Relaxed structures: ThSiSe

In ThSiSe, one Si atom in 10 was replaced by Ni, In or Sb. All runs used one cell of 30 atoms, in which the atoms and the lattice relaxed.

ThSiSe (I4/mmm), relaxed in r2SCAN:
{"group": "I4/mmm", "cell": {"a": 4.004, "c": 17.734}, "sites": [["Se", "4e", 0, 0, 0.3113], ["Si", "4c", 0, 0.5, 0], ["Th", "4e", 0, 0, 0.1302]]}

ThSiSe (I4/mmm), relaxed in r2SCAN+rVV10:
{"group": "I4/mmm", "cell": {"a": 3.991, "c": 17.66}, "sites": [["Se", "4e", 0, 0, 0.311], ["Si", "4c", 0, 0.5, 0], ["Th", "4e", 0, 0, 0.1307]]}

ThSiSe (I4/mmm), relaxed in HSE06:
{"group": "I4/mmm", "cell": {"a": 3.982, "c": 17.665}, "sites": [["Se", "4e", 0, 0, 0.3109], ["Si", "4c", 0, 0.5, 0], ["Th", "4e", 0, 0, 0.1303]]}

ThSiSe (I4/mmm), relaxed in HSE12:
{"group": "I4/mmm", "cell": {"a": 3.981, "c": 17.669}, "sites": [["Se", "4e", 0, 0, 0.3108], ["Si", "4c", 0, 0.5, 0], ["Th", "4e", 0, 0, 0.1301]]}

Ni substituting for Si in ThSiSe (I4/mmm), 1 in 10, relaxed in r2SCAN:
{"group": "C2/m", "cell": {"a": 12.691, "b": 17.56, "c": 8.991, "beta": 134.89}, "sites": [["Ni", "2a", 0, 0, 0], ["Se", "4h", 0, 0.3133, 0.5], ["Se", "8j", 0.0976, 0.1888, 0.8973], ["Se", "8j", 0.2025, 0.3122, 0.3014], ["Si", "2b", 0, 0.5, 0], ["Si", "4i", 0.0823, 0, 0.3506], ["Si", "4i", 0.117, 0.5, 0.388], ["Si", "4i", 0.207, 0, 0.817], ["Si", "4i", 0.2493, 0.5, 0.8667], ["Th", "4h", 0, 0.1264, 0.5], ["Th", "8j", 0.0998, 0.3697, 0.8989], ["Th", "8j", 0.202, 0.1312, 0.3015]]}

Ni substituting for Si in ThSiSe (I4/mmm), 1 in 10, relaxed in PBEsol:
{"group": "C2/m", "cell": {"a": 12.543, "b": 17.281, "c": 8.87, "beta": 134.95}, "sites": [["Ni", "2a", 0, 0, 0], ["Se", "4h", 0, 0.1872, 0.5], ["Se", "8j", 0.1001, 0.3116, 0.3016], ["Se", "8j", 0.1994, 0.1879, 0.1012], ["Si", "2b", 0, 0.5, 0], ["Si", "4i", 0.1014, 0.5, 0.807], ["Si", "4i", 0.1177, 0, 0.8597], ["Si", "4i", 0.221, 0, 0.6111], ["Si", "4i", 0.2228, 0.5, 0.6416], ["Th", "4h", 0, 0.3697, 0.5], ["Th", "8j", 0.0994, 0.1311, 0.3005], ["Th", "8j", 0.1998, 0.3678, 0.0997]]}

Ni substituting for Si in ThSiSe (I4/mmm), 1 in 10, relaxed in r2SCAN+rVV10:
{"group": "C2/m", "cell": {"a": 12.644, "b": 17.496, "c": 8.957, "beta": 134.9}, "sites": [["Ni", "2d", 0, 0.5, 0.5], ["Se", "4g", 0, 0.3126, 0], ["Se", "8j", 0.0991, 0.1881, 0.8014], ["Se", "8j", 0.2003, 0.311, 0.6025], ["Si", "2c", 0, 0, 0.5], ["Si", "4i", 0.1084, 0, 0.3156], ["Si", "4i", 0.117, 0.5, 0.3645], ["Si", "4i", 0.2268, 0.5, 0.1109], ["Si", "4i", 0.2305, 0, 0.1479], ["Th", "4g", 0, 0.1272, 0], ["Th", "8j", 0.0993, 0.3685, 0.8011], ["Th", "8j", 0.2008, 0.1308, 0.6011]]}

Ni substituting for Si in ThSiSe (I4/mmm), 1 in 10, relaxed in HSE06:
{"group": "C2/m", "cell": {"a": 12.612, "b": 17.497, "c": 8.926, "beta": 134.78}, "sites": [["Ni", "2a", 0, 0, 0], ["Se", "4h", 0, 0.3116, 0.5], ["Se", "8j", 0.0974, 0.1885, 0.8979], ["Se", "8j", 0.2021, 0.3117, 0.3012], ["Si", "2b", 0, 0.5, 0], ["Si", "4i", 0.0836, 0, 0.3537], ["Si", "4i", 0.1141, 0.5, 0.3879], ["Si", "4i", 0.2081, 0, 0.8162], ["Si", "4i", 0.2453, 0.5, 0.8619], ["Th", "4h", 0, 0.1265, 0.5], ["Th", "8j", 0.1, 0.3695, 0.8992], ["Th", "8j", 0.2031, 0.1312, 0.3032]]}

Ni substituting for Si in ThSiSe (I4/mmm), 1 in 10, relaxed in HSE12:
{"group": "C2/m", "cell": {"a": 12.615, "b": 17.496, "c": 8.924, "beta": 134.75}, "sites": [["Ni", "2a", 0, 0, 0], ["Se", "4h", 0, 0.3114, 0.5], ["Se", "8j", 0.0972, 0.1886, 0.8976], ["Se", "8j", 0.2022, 0.3116, 0.3011], ["Si", "2b", 0, 0.5, 0], ["Si", "4i", 0.0844, 0, 0.3534], ["Si", "4i", 0.1152, 0.5, 0.3871], ["Si", "4i", 0.2088, 0, 0.8177], ["Si", "4i", 0.2468, 0.5, 0.8637], ["Th", "4h", 0, 0.1259, 0.5], ["Th", "8j", 0.1, 0.3697, 0.8989], ["Th", "8j", 0.2035, 0.1312, 0.3037]]}

In substituting for Si in ThSiSe (I4/mmm), 1 in 10, relaxed in r2SCAN:
{"group": "C2/m", "cell": {"a": 12.669, "b": 17.745, "c": 8.986, "beta": 134.5}, "sites": [["In", "2a", 0, 0, 0], ["Se", "4h", 0, 0.3093, 0.5], ["Se", "8j", 0.0999, 0.188, 0.8988], ["Se", "8j", 0.1972, 0.3124, 0.2947], ["Si", "2b", 0, 0.5, 0], ["Si", "4i", 0.1036, 0.5, 0.4082], ["Si", "4i", 0.1243, 0, 0.4323], ["Si", "4i", 0.1838, 0.5, 0.7648], ["Si", "4i", 0.2079, 0, 0.7885], ["Th", "4h", 0, 0.1288, 0.5], ["Th", "8j", 0.1016, 0.3711, 0.8999], ["Th", "8j", 0.2048, 0.1363, 0.3076]]}

In substituting for Si in ThSiSe (I4/mmm), 1 in 10, relaxed in PBEsol:
{"group": "C2/m", "cell": {"a": 12.522, "b": 17.41, "c": 8.878, "beta": 134.39}, "sites": [["In", "2a", 0, 0, 0], ["Se", "4h", 0, 0.3093, 0.5], ["Se", "8j", 0.0994, 0.1873, 0.9001], ["Se", "8j", 0.1977, 0.3125, 0.2953], ["Si", "2b", 0, 0.5, 0], ["Si", "4i", 0.1007, 0.5, 0.4021], ["Si", "4i", 0.1198, 0, 0.4288], ["Si", "4i", 0.181, 0.5, 0.7664], ["Si", "4i", 0.2042, 0, 0.7941], ["Th", "4h", 0, 0.1306, 0.5], ["Th", "8j", 0.1016, 0.3688, 0.9002], ["Th", "8j", 0.2059, 0.1365, 0.3092]]}

In substituting for Si in ThSiSe (I4/mmm), 1 in 10, relaxed in r2SCAN+rVV10:
{"group": "C2/m", "cell": {"a": 12.624, "b": 17.671, "c": 8.953, "beta": 134.5}, "sites": [["In", "2a", 0, 0, 0], ["Se", "4h", 0, 0.3092, 0.5], ["Se", "8j", 0.0999, 0.1884, 0.8992], ["Se", "8j", 0.1973, 0.3122, 0.2949], ["Si", "2b", 0, 0.5, 0], ["Si", "4i", 0.103, 0.5, 0.4071], ["Si", "4i", 0.1218, 0, 0.43], ["Si", "4i", 0.184, 0.5, 0.7664], ["Si", "4i", 0.2061, 0, 0.7893], ["Th", "4h", 0, 0.1296, 0.5], ["Th", "8j", 0.1016, 0.3706, 0.9001], ["Th", "8j", 0.2047, 0.1364, 0.3076]]}

In substituting for Si in ThSiSe (I4/mmm), 1 in 10, relaxed in HSE06:
{"group": "C2/m", "cell": {"a": 12.592, "b": 17.701, "c": 8.927, "beta": 134.52}, "sites": [["In", "2a", 0, 0, 0], ["Se", "4h", 0, 0.3094, 0.5], ["Se", "8j", 0.0998, 0.1891, 0.899], ["Se", "8j", 0.1973, 0.3121, 0.2948], ["Si", "2b", 0, 0.5, 0], ["Si", "4i", 0.1029, 0.5, 0.4058], ["Si", "4i", 0.1198, 0, 0.4285], ["Si", "4i", 0.1844, 0.5, 0.767], ["Si", "4i", 0.2042, 0, 0.7897], ["Th", "4h", 0, 0.1297, 0.5], ["Th", "8j", 0.1018, 0.371, 0.9003], ["Th", "8j", 0.2045, 0.136, 0.3074]]}

In substituting for Si in ThSiSe (I4/mmm), 1 in 10, relaxed in HSE12:
{"group": "C2/m", "cell": {"a": 12.59, "b": 17.707, "c": 8.927, "beta": 134.53}, "sites": [["In", "2a", 0, 0, 0], ["Se", "4h", 0, 0.3093, 0.5], ["Se", "8j", 0.0999, 0.1893, 0.899], ["Se", "8j", 0.1972, 0.312, 0.2948], ["Si", "2b", 0, 0.5, 0], ["Si", "4i", 0.1033, 0.5, 0.4063], ["Si", "4i", 0.1199, 0, 0.4288], ["Si", "4i", 0.1847, 0.5, 0.7669], ["Si", "4i", 0.2042, 0, 0.7889], ["Th", "4h", 0, 0.1296, 0.5], ["Th", "8j", 0.1018, 0.3713, 0.9003], ["Th", "8j", 0.2044, 0.1358, 0.3072]]}

Sb substituting for Si in ThSiSe (I4/mmm), 1 in 10, relaxed in r2SCAN:
{"group": "C2/m", "cell": {"a": 12.712, "b": 17.653, "c": 9.02, "beta": 134.66}, "sites": [["Sb", "2d", 0, 0.5, 0.5], ["Se", "4g", 0, 0.3097, 0], ["Se", "8j", 0.0987, 0.1881, 0.7962], ["Se", "8j", 0.2001, 0.3126, 0.5998], ["Si", "2c", 0, 0, 0.5], ["Si", "4i", 0.0818, 0.5, 0.2597], ["Si", "4i", 0.0838, 0, 0.2896], ["Si", "4i", 0.1875, 0, 0.0635], ["Si", "4i", 0.1957, 0.5, 0.0922], ["Th", "4g", 0, 0.1291, 0], ["Th", "8j", 0.1036, 0.3655, 0.8079], ["Th", "8j", 0.201, 0.1288, 0.5998]]}

Sb substituting for Si in ThSiSe (I4/mmm), 1 in 10, relaxed in PBEsol:
{"group": "C2/m", "cell": {"a": 12.552, "b": 17.418, "c": 8.898, "beta": 134.69}, "sites": [["Sb", "2a", 0, 0, 0], ["Se", "4h", 0, 0.31, 0.5], ["Se", "8j", 0.0998, 0.1878, 0.9004], ["Se", "8j", 0.1982, 0.312, 0.2968], ["Si", "2b", 0, 0.5, 0], ["Si", "4i", 0.1016, 0.5, 0.4016], ["Si", "4i", 0.1183, 0, 0.4305], ["Si", "4i", 0.1792, 0.5, 0.7671], ["Si", "4i", 0.2022, 0, 0.7963], ["Th", "4h", 0, 0.1312, 0.5], ["Th", "8j", 0.1012, 0.3687, 0.9006], ["Th", "8j", 0.2046, 0.1351, 0.3078]]}

Sb substituting for Si in ThSiSe (I4/mmm), 1 in 10, relaxed in r2SCAN+rVV10:
{"group": "C2/m", "cell": {"a": 12.668, "b": 17.589, "c": 8.995, "beta": 134.72}, "sites": [["Sb", "2d", 0, 0.5, 0.5], ["Se", "4g", 0, 0.3096, 0], ["Se", "8j", 0.0987, 0.1884, 0.7965], ["Se", "8j", 0.1998, 0.3121, 0.5997], ["Si", "2c", 0, 0, 0.5], ["Si", "4i", 0.0838, 0.5, 0.2623], ["Si", "4i", 0.0865, 0, 0.2911], ["Si", "4i", 0.1874, 0, 0.0654], ["Si", "4i", 0.1966, 0.5, 0.0938], ["Th", "4g", 0, 0.1298, 0], ["Th", "8j", 0.1035, 0.3654, 0.8078], ["Th", "8j", 0.2009, 0.1295, 0.5996]]}

Sb substituting for Si in ThSiSe (I4/mmm), 1 in 10, relaxed in HSE06:
{"group": "C2/m", "cell": {"a": 12.642, "b": 17.589, "c": 8.963, "beta": 134.65}, "sites": [["Sb", "2d", 0, 0.5, 0.5], ["Se", "4g", 0, 0.3098, 0], ["Se", "8j", 0.0988, 0.1885, 0.7963], ["Se", "8j", 0.1995, 0.3118, 0.5993], ["Si", "2c", 0, 0, 0.5], ["Si", "4i", 0.0828, 0.5, 0.2606], ["Si", "4i", 0.0875, 0, 0.2897], ["Si", "4i", 0.1861, 0, 0.0651], ["Si", "4i", 0.1974, 0.5, 0.0944], ["Th", "4g", 0, 0.13, 0], ["Th", "8j", 0.104, 0.3661, 0.8083], ["Th", "8j", 0.2009, 0.1289, 0.5994]]}

Sb substituting for Si in ThSiSe (I4/mmm), 1 in 10, relaxed in HSE12:
{"group": "C2/m", "cell": {"a": 12.639, "b": 17.592, "c": 8.96, "beta": 134.63}, "sites": [["Sb", "2a", 0, 0, 0], ["Se", "4h", 0, 0.1902, 0.5], ["Se", "8j", 0.0988, 0.3113, 0.2963], ["Se", "8j", 0.1995, 0.1884, 0.0992], ["Si", "2b", 0, 0.5, 0], ["Si", "4i", 0.0825, 0, 0.7605], ["Si", "4i", 0.0871, 0.5, 0.789], ["Si", "4i", 0.1858, 0.5, 0.5648], ["Si", "4i", 0.1972, 0, 0.594], ["Th", "4h", 0, 0.3702, 0.5], ["Th", "8j", 0.1042, 0.1337, 0.3084], ["Th", "8j", 0.2009, 0.3714, 0.0995]]}
